Relaxed structures: ZrSiC2

Biaxial strain was applied to ZrSiC2 in the (0001) plane. Positive strain is tensile. Indices refer to the conventional cell of the ordered crystal (P3m1). The atoms and the rest of the lattice relaxed, so that the only stress is the imposed one.

ZrSiC2 (P3m1), -1.5% biaxial strain in the (0001) plane, relaxed in r2SCAN (VASP):
{"group": "P3m1", "cell": {"a": 3.305, "c": 27.741}, "sites": [["C", "1a", 0, 0, 0.2768], ["C", "1a", 0, 0, 0.4774], ["C", "1a", 0, 0, 0.6767], ["C", "1a", 0, 0, 0.8747], ["C", "1b", "1/3", "2/3", 0.0749], ["C", "1b", "1/3", "2/3", 0.3642], ["C", "1b", "1/3", "2/3", 0.7629], ["C", "1c", "2/3", "1/3", 0.1878], ["C", "1c", "2/3", "1/3", 0.5638], ["C", "1c", "2/3", "1/3", 0.9886], ["Si", "1a", 0, 0, 0.2073], ["Si", "1b", "1/3", "2/3", 0.008], ["Si", "1b", "1/3", "2/3", 0.2973], ["Si", "1b", "1/3", "2/3", 0.6962], ["Si", "1c", "2/3", "1/3", 0.497], ["Zr", "1a", 0, 0, 0.3953], ["Zr", "1a", 0, 0, 0.5947], ["Zr", "1a", 0, 0, 0.7945], ["Zr", "1c", "2/3", "1/3", 0.1057], ["Zr", "1c", "2/3", "1/3", 0.9062]]}

ZrSiC2 (P3m1), -1.5% biaxial strain in the (0001) plane, relaxed in PBEsol (GPAW):
{"group": "P3m1", "cell": {"a": 3.286, "c": 27.627}, "sites": [["C", "1a", 0, 0, 0.2768], ["C", "1a", 0, 0, 0.4775], ["C", "1a", 0, 0, 0.6769], ["C", "1a", 0, 0, 0.8748], ["C", "1b", "1/3", "2/3", 0.0747], ["C", "1b", "1/3", "2/3", 0.3646], ["C", "1b", "1/3", "2/3", 0.7633], ["C", "1c", "2/3", "1/3", 0.1875], ["C", "1c", "2/3", "1/3", 0.5642], ["C", "1c", "2/3", "1/3", 0.9883], ["Si", "1a", 0, 0, 0.2067], ["Si", "1b", "1/3", "2/3", 0.0073], ["Si", "1b", "1/3", "2/3", 0.2971], ["Si", "1b", "1/3", "2/3", 0.6961], ["Si", "1c", "2/3", "1/3", 0.4968], ["Zr", "1a", 0, 0, 0.3957], ["Zr", "1a", 0, 0, 0.5951], ["Zr", "1a", 0, 0, 0.7952], ["Zr", "1c", "2/3", "1/3", 0.1056], ["Zr", "1c", "2/3", "1/3", 0.906]]}

ZrSiC2 (P3m1), -0.75% biaxial strain in the (0001) plane, relaxed in r2SCAN (VASP):
{"group": "P3m1", "cell": {"a": 3.33, "c": 27.593}, "sites": [["C", "1a", 0, 0, 0.277], ["C", "1a", 0, 0, 0.4775], ["C", "1a", 0, 0, 0.6767], ["C", "1a", 0, 0, 0.8747], ["C", "1b", "1/3", "2/3", 0.075], ["C", "1b", "1/3", "2/3", 0.3647], ["C", "1b", "1/3", "2/3", 0.7632], ["C", "1c", "2/3", "1/3", 0.1877], ["C", "1c", "2/3", "1/3", 0.5642], ["C", "1c", "2/3", "1/3", 0.9886], ["Si", "1a", 0, 0, 0.2072], ["Si", "1b", "1/3", "2/3", 0.0079], ["Si", "1b", "1/3", "2/3", 0.2975], ["Si", "1b", "1/3", "2/3", 0.6962], ["Si", "1c", "2/3", "1/3", 0.4971], ["Zr", "1a", 0, 0, 0.3952], ["Zr", "1a", 0, 0, 0.5944], ["Zr", "1a", 0, 0, 0.7941], ["Zr", "1c", "2/3", "1/3", 0.1052], ["Zr", "1c", "2/3", "1/3", 0.9058]]}

ZrSiC2 (P3m1), -0.75% biaxial strain in the (0001) plane, relaxed in PBEsol (GPAW):
{"group": "P3m1", "cell": {"a": 3.311, "c": 27.469}, "sites": [["C", "1a", 0, 0, 0.277], ["C", "1a", 0, 0, 0.4777], ["C", "1a", 0, 0, 0.677], ["C", "1a", 0, 0, 0.8748], ["C", "1b", "1/3", "2/3", 0.0749], ["C", "1b", "1/3", "2/3", 0.3651], ["C", "1b", "1/3", "2/3", 0.7636], ["C", "1c", "2/3", "1/3", 0.1873], ["C", "1c", "2/3", "1/3", 0.5646], ["C", "1c", "2/3", "1/3", 0.9882], ["Si", "1a", 0, 0, 0.2065], ["Si", "1b", "1/3", "2/3", 0.0071], ["Si", "1b", "1/3", "2/3", 0.2973], ["Si", "1b", "1/3", "2/3", 0.6961], ["Si", "1c", "2/3", "1/3", 0.4969], ["Zr", "1a", 0, 0, 0.3956], ["Zr", "1a", 0, 0, 0.5949], ["Zr", "1a", 0, 0, 0.7947], ["Zr", "1c", "2/3", "1/3", 0.1051], ["Zr", "1c", "2/3", "1/3", 0.9056]]}

ZrSiC2 (P3m1), +0.75% biaxial strain in the (0001) plane, relaxed in r2SCAN (VASP):
{"group": "P3m1", "cell": {"a": 3.38, "c": 27.293}, "sites": [["C", "1a", 0, 0, 0.2773], ["C", "1a", 0, 0, 0.478], ["C", "1a", 0, 0, 0.6769], ["C", "1a", 0, 0, 0.8748], ["C", "1b", "1/3", "2/3", 0.0754], ["C", "1b", "1/3", "2/3", 0.3657], ["C", "1b", "1/3", "2/3", 0.7637], ["C", "1c", "2/3", "1/3", 0.1874], ["C", "1c", "2/3", "1/3", 0.5651], ["C", "1c", "2/3", "1/3", 0.9884], ["Si", "1a", 0, 0, 0.2069], ["Si", "1b", "1/3", "2/3", 0.0077], ["Si", "1b", "1/3", "2/3", 0.2979], ["Si", "1b", "1/3", "2/3", 0.6963], ["Si", "1c", "2/3", "1/3", 0.4975], ["Zr", "1a", 0, 0, 0.3949], ["Zr", "1a", 0, 0, 0.5939], ["Zr", "1a", 0, 0, 0.7932], ["Zr", "1c", "2/3", "1/3", 0.1041], ["Zr", "1c", "2/3", "1/3", 0.9049]]}

ZrSiC2 (P3m1), +0.75% biaxial strain in the (0001) plane, relaxed in PBEsol (GPAW):
{"group": "P3m1", "cell": {"a": 3.361, "c": 27.139}, "sites": [["C", "1a", 0, 0, 0.2774], ["C", "1a", 0, 0, 0.4782], ["C", "1a", 0, 0, 0.6772], ["C", "1a", 0, 0, 0.8749], ["C", "1b", "1/3", "2/3", 0.0753], ["C", "1b", "1/3", "2/3", 0.3662], ["C", "1b", "1/3", "2/3", 0.7641], ["C", "1c", "2/3", "1/3", 0.1871], ["C", "1c", "2/3", "1/3", 0.5656], ["C", "1c", "2/3", "1/3", 0.9882], ["Si", "1a", 0, 0, 0.2062], ["Si", "1b", "1/3", "2/3", 0.0069], ["Si", "1b", "1/3", "2/3", 0.2976], ["Si", "1b", "1/3", "2/3", 0.696], ["Si", "1c", "2/3", "1/3", 0.4973], ["Zr", "1a", 0, 0, 0.3953], ["Zr", "1a", 0, 0, 0.5943], ["Zr", "1a", 0, 0, 0.7937], ["Zr", "1c", "2/3", "1/3", 0.1039], ["Zr", "1c", "2/3", "1/3", 0.9047]]}

ZrSiC2 (P3m1), +1.5% biaxial strain in the (0001) plane, relaxed in r2SCAN (VASP):
{"group": "P3m1", "cell": {"a": 3.406, "c": 27.138}, "sites": [["C", "1a", 0, 0, 0.2775], ["C", "1a", 0, 0, 0.4782], ["C", "1a", 0, 0, 0.677], ["C", "1a", 0, 0, 0.8748], ["C", "1b", "1/3", "2/3", 0.0756], ["C", "1b", "1/3", "2/3", 0.3663], ["C", "1b", "1/3", "2/3", 0.764], ["C", "1c", "2/3", "1/3", 0.1872], ["C", "1c", "2/3", "1/3", 0.5656], ["C", "1c", "2/3", "1/3", 0.9884], ["Si", "1a", 0, 0, 0.2067], ["Si", "1b", "1/3", "2/3", 0.0076], ["Si", "1b", "1/3", "2/3", 0.2981], ["Si", "1b", "1/3", "2/3", 0.6963], ["Si", "1c", "2/3", "1/3", 0.4977], ["Zr", "1a", 0, 0, 0.3948], ["Zr", "1a", 0, 0, 0.5936], ["Zr", "1a", 0, 0, 0.7927], ["Zr", "1c", "2/3", "1/3", 0.1036], ["Zr", "1c", "2/3", "1/3", 0.9045]]}

ZrSiC2 (P3m1), +1.5% biaxial strain in the (0001) plane, relaxed in PBEsol (GPAW):
{"group": "P3m1", "cell": {"a": 3.386, "c": 26.967}, "sites": [["C", "1a", 0, 0, 0.2776], ["C", "1a", 0, 0, 0.4785], ["C", "1a", 0, 0, 0.6773], ["C", "1a", 0, 0, 0.8749], ["C", "1b", "1/3", "2/3", 0.0755], ["C", "1b", "1/3", "2/3", 0.3668], ["C", "1b", "1/3", "2/3", 0.7644], ["C", "1c", "2/3", "1/3", 0.1869], ["C", "1c", "2/3", "1/3", 0.5661], ["C", "1c", "2/3", "1/3", 0.9881], ["Si", "1a", 0, 0, 0.206], ["Si", "1b", "1/3", "2/3", 0.0068], ["Si", "1b", "1/3", "2/3", 0.2979], ["Si", "1b", "1/3", "2/3", 0.696], ["Si", "1c", "2/3", "1/3", 0.4974], ["Zr", "1a", 0, 0, 0.3951], ["Zr", "1a", 0, 0, 0.594], ["Zr", "1a", 0, 0, 0.7931], ["Zr", "1c", "2/3", "1/3", 0.1033], ["Zr", "1c", "2/3", "1/3", 0.9042]]}

ZrSiC2 (P3m1), +1.5% biaxial strain in the (0001) plane, other dimensions held, relaxed in r2SCAN (VASP):
{"group": "P3m1", "cell": {"a": 3.406, "c": 27.445}, "sites": [["C", "1a", 0, 0, 0.2773], ["C", "1a", 0, 0, 0.4779], ["C", "1a", 0, 0, 0.6768], ["C", "1a", 0, 0, 0.8747], ["C", "1b", "1/3", "2/3", 0.0754], ["C", "1b", "1/3", "2/3", 0.3659], ["C", "1b", "1/3", "2/3", 0.7639], ["C", "1c", "2/3", "1/3", 0.1872], ["C", "1c", "2/3", "1/3", 0.5653], ["C", "1c", "2/3", "1/3", 0.9882], ["Si", "1a", 0, 0, 0.2069], ["Si", "1b", "1/3", "2/3", 0.0078], ["Si", "1b", "1/3", "2/3", 0.2981], ["Si", "1b", "1/3", "2/3", 0.6965], ["Si", "1c", "2/3", "1/3", 0.4977], ["Zr", "1a", 0, 0, 0.3948], ["Zr", "1a", 0, 0, 0.5938], ["Zr", "1a", 0, 0, 0.7931], ["Zr", "1c", "2/3", "1/3", 0.1039], ["Zr", "1c", "2/3", "1/3", 0.9047]]}

ZrSiC2 (P3m1), +1.5% biaxial strain in the (0001) plane, other dimensions held, relaxed in PBEsol (GPAW):
{"group": "P3m1", "cell": {"a": 3.386, "c": 27.306}, "sites": [["C", "1a", 0, 0, 0.2774], ["C", "1a", 0, 0, 0.4782], ["C", "1a", 0, 0, 0.6771], ["C", "1a", 0, 0, 0.8749], ["C", "1b", "1/3", "2/3", 0.0753], ["C", "1b", "1/3", "2/3", 0.3663], ["C", "1b", "1/3", "2/3", 0.7643], ["C", "1c", "2/3", "1/3", 0.1868], ["C", "1c", "2/3", "1/3", 0.5657], ["C", "1c", "2/3", "1/3", 0.9879], ["Si", "1a", 0, 0, 0.2062], ["Si", "1b", "1/3", "2/3", 0.007], ["Si", "1b", "1/3", "2/3", 0.2978], ["Si", "1b", "1/3", "2/3", 0.6963], ["Si", "1c", "2/3", "1/3", 0.4975], ["Zr", "1a", 0, 0, 0.3952], ["Zr", "1a", 0, 0, 0.5942], ["Zr", "1a", 0, 0, 0.7936], ["Zr", "1c", "2/3", "1/3", 0.1037], ["Zr", "1c", "2/3", "1/3", 0.9045]]}
